Relaxed structures: Nb5N6

In Nb5N6, every N atom was replaced by C or P. Each began in the structure of Nb5N6, and the atoms and the lattice relaxed within its symmetry.

Nb5C6 (P63/mcm), held on the lattice of Nb5N6, relaxed in LDA (VASP):
{"group": "P6_3/mcm", "cell": {"a": 5.154, "c": 10.264}, "sites": [["C", "12k", 0, 0.3344, 0.6249], ["Nb", "4d", "1/3", "2/3", 0], ["Nb", "6g", 0, 0.3267, 0.25]]}
